Relaxed structures: MnCo3Al4

One point defect at a time was put into MnCo3Al4: Al vacancy (14-fold site); Mn-on-Co antisite (site 1 of 2); Co vacancy (site 2 of 2). The perfect cell has 32 atoms. Its lattice was held, and the atoms relaxed.

MnCo3Al4 (P4/mmm), spin-polarized, relaxed in r2SCAN (doubtful):
{"group": "P4/mmm", "cell": {"a": 2.858, "c": 11.62}, "sites": [["Al", "2h", 0.5, 0.5, 0.1412], ["Al", "2h", 0.5, 0.5, 0.3796], ["Co", "1b", 0, 0, 0.5], ["Co", "2g", 0, 0, 0.2583], ["Mn", "1a", 0, 0, 0]]}

A neutral Al vacancy (14-fold site) in MnCo3Al4 (P4/mmm), 32-atom cell, spin-polarized, relaxed in r2SCAN (doubtful):
{"group": "I4mm", "cell": {"a": 5.716, "c": 23.241}, "sites": [["Al", "2a", 0, 0, 0.0598], ["Al", "2a", 0, 0, 0.179], ["Al", "2a", 0, 0, 0.4378], ["Al", "2a", 0, 0, 0.5598], ["Al", "2a", 0, 0, 0.6817], ["Al", "2a", 0, 0, 0.8206], ["Al", "2a", 0, 0, 0.9379], ["Al", "4b", 0, 0.5, 0.06], ["Al", "4b", 0, 0.5, 0.1805], ["Al", "4b", 0, 0.5, 0.3217], ["Al", "4b", 0, 0.5, 0.439], ["Co", "8c", 0.2481, 0.2481, 0.377], ["Co", "8c", 0.249, 0.249, 0.6216], ["Co", "8c", 0.25, 0.25, 0.9994], ["Mn", "8c", 0.2422, 0.2422, 0.2528]]}

A neutral Al vacancy (14-fold site) in MnCo3Al4 (P4/mmm), 32-atom cell, spin-polarized, relaxed in PBEsol:
{"group": "I4mm", "cell": {"a": 5.636, "c": 23.263}, "sites": [["Al", "2a", 0, 0, 0.0606], ["Al", "2a", 0, 0, 0.182], ["Al", "2a", 0, 0, 0.4373], ["Al", "2a", 0, 0, 0.5604], ["Al", "2a", 0, 0, 0.6847], ["Al", "2a", 0, 0, 0.8183], ["Al", "2a", 0, 0, 0.9364], ["Al", "4b", 0, 0.5, 0.0607], ["Al", "4b", 0, 0.5, 0.1832], ["Al", "4b", 0, 0.5, 0.3189], ["Al", "4b", 0, 0.5, 0.4379], ["Co", "8c", 0.2463, 0.2463, 0.377], ["Co", "8c", 0.2492, 0.2492, 0.622], ["Co", "8c", 0.2496, 0.2496, 0.9996], ["Mn", "8c", 0.2438, 0.2438, 0.2518]]}

A neutral Mn-on-Co antisite (site 1 of 2) in MnCo3Al4 (P4/mmm), 32-atom cell, spin-polarized, relaxed in r2SCAN (doubtful):
{"group": "I4/mmm", "cell": {"a": 5.716, "c": 23.241}, "sites": [["Al", "16m", 0.2436, 0.2436, 0.4378], ["Al", "16m", 0.2482, 0.2482, 0.1802], ["Co", "2b", 0, 0, 0.5], ["Co", "4c", 0, 0.5, 0], ["Co", "4e", 0, 0, 0.1197], ["Co", "4e", 0, 0, 0.3769], ["Co", "8g", 0, 0.5, 0.1219], ["Mn", "2a", 0, 0, 0], ["Mn", "4d", 0, 0.5, 0.25], ["Mn", "4e", 0, 0, 0.2503]]}

A neutral Mn-on-Co antisite (site 1 of 2) in MnCo3Al4 (P4/mmm), 32-atom cell, spin-polarized, relaxed in PBEsol:
{"group": "I4/mmm", "cell": {"a": 5.636, "c": 23.263}, "sites": [["Al", "16m", 0.2496, 0.2496, 0.0609], ["Al", "16m", 0.2499, 0.2499, 0.3177], ["Co", "2b", 0, 0, 0.5], ["Co", "4c", 0, 0.5, 0], ["Co", "4e", 0, 0, 0.1228], ["Co", "4e", 0, 0, 0.3785], ["Co", "8g", 0, 0.5, 0.1222], ["Mn", "2a", 0, 0, 0], ["Mn", "4d", 0, 0.5, 0.25], ["Mn", "4e", 0, 0, 0.2499]]}

A neutral Co vacancy (site 2 of 2) in MnCo3Al4 (P4/mmm), 32-atom cell, spin-polarized, relaxed in r2SCAN (doubtful):
{"group": "I4mm", "cell": {"a": 5.716, "c": 23.241}, "sites": [["Al", "8c", 0.245, 0.245, 0.0716], ["Al", "8c", 0.2461, 0.2461, 0.1891], ["Al", "8c", 0.2493, 0.2493, 0.8101], ["Al", "8c", 0.2498, 0.2498, 0.4294], ["Co", "2a", 0, 0, 0.2519], ["Co", "2a", 0, 0, 0.3716], ["Co", "2a", 0, 0, 0.6291], ["Co", "2a", 0, 0, 0.7492], ["Co", "2a", 0, 0, 0.8705], ["Co", "4b", 0, 0.5, 0.1291], ["Co", "4b", 0, 0.5, 0.2489], ["Co", "4b", 0, 0.5, 0.3707], ["Mn", "2a", 0, 0, 0.5008], ["Mn", "2a", 0, 0, 0.9975], ["Mn", "4b", 0, 0.5, 0.0012]]}

A neutral Co vacancy (site 2 of 2) in MnCo3Al4 (P4/mmm), 32-atom cell, spin-polarized, relaxed in PBEsol:
{"group": "I4mm", "cell": {"a": 5.636, "c": 23.263}, "sites": [["Al", "8c", 0.2444, 0.2444, 0.0692], ["Al", "8c", 0.2447, 0.2447, 0.188], ["Al", "8c", 0.2492, 0.2492, 0.8105], ["Al", "8c", 0.2492, 0.2492, 0.4323], ["Co", "2a", 0, 0, 0.2521], ["Co", "2a", 0, 0, 0.3723], ["Co", "2a", 0, 0, 0.6283], ["Co", "2a", 0, 0, 0.7489], ["Co", "2a", 0, 0, 0.8713], ["Co", "4b", 0, 0.5, 0.1284], ["Co", "4b", 0, 0.5, 0.2489], ["Co", "4b", 0, 0.5, 0.3713], ["Mn", "2a", 0, 0, 0.5012], ["Mn", "2a", 0, 0, 0.9975], ["Mn", "4b", 0, 0.5, 0.0013]]}
